Relaxed structures: LuVO4

In LuVO4, one V atom in 4 was replaced by Ag, Cd or Pb. All runs used one cell of 24 atoms, in which the atoms and the lattice relaxed.

Ag substituting for V in LuVO4 (I41/a), 1 in 4, relaxed in HISS:
24
Lattice="-3.6695 -5.4218 0.1525 -3.6695 5.4218 0.1525 0.1813 0 -6.8084" pbc="T T T"
O -2.636 2.135 -6.379
O -2.211 -0.577 -6.216
Lu -0.759 1.24 -5.919
Ag -4.428 1.837 -5.767
O -2.551 -3.287 -5.307
O -6.646 -0.577 -5.317
O -4.793 -2.218 -4.356
O -4.057 0.537 -4.404
Lu -2.708 -1.349 -4.185
V -2.579 3.955 -4.12
O -4.171 3.091 -4.027
O -1.157 0.473 -3.825
O -3.011 -3.105 -2.597
O -5.957 -0.477 -2.642
V -4.519 -3.949 -2.363
Lu -4.519 1.363 -2.363
O -2.357 2.317 -2.281
O -3.08 -0.477 -2.083
O -0.541 0.473 -1.205
V -2.789 -1.467 -0.758
O -4.866 3.091 -0.698
Lu -6.329 -1.349 -0.54
O -4.245 -2.218 -0.369
O -4.981 0.537 -0.322

Cd substituting for V in LuVO4 (I41/a), 1 in 4, spin-polarized, relaxed in r2SCAN:
24
Lattice="-3.6362 -5.5178 0.0329 -3.6362 5.5178 0.0329 -0.048 0 -7.1698" pbc="T T T"
O -2.779 2.439 -6.727
O -2.408 -0.443 -6.522
Lu -0.951 1.322 -6.265
Cd -4.587 1.336 -6.232
O -6.767 -0.443 -5.943
O -2.759 -3.079 -5.77
O -5.14 -2.359 -4.843
V -2.872 4.138 -4.537
Lu -2.798 -1.333 -4.361
O -4.103 0.37 -4.445
O -4.308 3.245 -4.15
O -1.307 0.468 -4.093
O -3.131 -3.232 -3.053
O -6.088 -0.505 -3.102
V -4.563 -4.13 -2.648
Lu -4.563 1.411 -2.648
O -2.359 2.286 -2.275
O -3.039 -0.505 -2.193
O -0.547 0.468 -1.267
O -4.819 3.245 -1.145
Lu -6.329 -1.333 -0.934
O -5.023 0.37 -0.85
V -2.618 -1.38 -0.791
O -3.986 -2.359 -0.452

Cd substituting for V in LuVO4 (I41/a), 1 in 4, spin-polarized, relaxed in PBEsol:
24
Lattice="-3.6077 -5.4958 0.0468 -3.6077 5.4958 0.0468 -0.0197 0 -7.1091" pbc="T T T"
O -2.369 -0.415 -6.478
O -2.741 2.489 -6.525
Lu -0.919 1.348 -6.209
Cd -4.527 1.365 -6.162
O -2.705 -3.006 -5.846
O -6.684 -0.415 -5.846
O -4.984 -2.333 -4.716
V -2.82 4.095 -4.498
Lu -2.766 -1.364 -4.353
O -4.068 0.347 -4.398
O -1.301 0.46 -4.063
O -4.264 3.22 -4.095
O -3.074 -3.233 -3.016
O -6.043 -0.513 -3.048
V -4.517 -4.117 -2.607
Lu -4.517 1.391 -2.607
O -2.991 -0.513 -2.167
O -2.352 2.263 -2.245
O -0.517 0.46 -1.246
O -4.77 3.22 -1.12
Lu -6.268 -1.364 -0.862
V -2.607 -1.4 -0.764
O -4.966 0.347 -0.817
O -4.05 -2.333 -0.499

Cd substituting for V in LuVO4 (I41/a), 1 in 4, spin-polarized, relaxed in r2SCAN+rVV10:
24
Lattice="-3.6129 -5.4979 0.037 -3.6129 5.4979 0.037 -0.0395 0 -7.1491" pbc="T T T"
O -2.759 2.444 -6.674
O -2.396 -0.433 -6.502
Cd -4.551 1.326 -6.209
Lu -0.938 1.317 -6.246
O -6.706 -0.433 -5.916
O -2.73 -3.054 -5.782
O -5.074 -2.345 -4.809
V -2.844 4.122 -4.518
Lu -2.783 -1.338 -4.353
O -4.078 0.367 -4.426
O -1.295 0.461 -4.088
O -4.278 3.228 -4.138
O -6.05 -0.499 -3.079
O -3.1 -3.222 -3.036
V -4.531 -4.121 -2.635
Lu -4.531 1.408 -2.635
O -2.349 2.276 -2.27
O -3.012 -0.499 -2.19
O -0.541 0.461 -1.256
O -4.783 3.228 -1.131
Lu -6.278 -1.338 -0.916
V -2.605 -1.376 -0.788
O -4.984 0.367 -0.843
O -3.988 -2.345 -0.46

Pb substituting for V in LuVO4 (I41/a), 1 in 4, spin-polarized, relaxed in HISS:
24
Lattice="-3.5734 -5.499 0.0265 -3.5734 5.499 0.0265 -0.0598 0 -7.1707" pbc="T T T"
O -2.823 2.353 -6.735
O -2.442 -0.456 -6.584
Lu -0.946 1.372 -6.268
Pb -4.519 1.471 -6.241
O -6.596 -0.456 -5.898
O -2.641 -3.146 -5.774
O -4.876 -2.237 -4.773
O -4.052 0.395 -4.551
V -6.286 -1.377 -4.489
Lu -2.729 -1.409 -4.4
O -4.144 3.195 -4.179
O -1.3 0.477 -4.1
O -5.959 -0.491 -3.088
O -3.077 -3.25 -3
Lu -4.489 1.399 -2.656
V -0.916 1.357 -2.682
O -2.328 2.249 -2.338
O -3.02 -0.491 -2.224
O -0.532 0.477 -1.265
O -4.834 3.195 -1.133
Lu -2.676 4.09 -0.938
V -2.692 -1.377 -0.823
O -4.926 0.395 -0.76
O -4.103 -2.237 -0.539
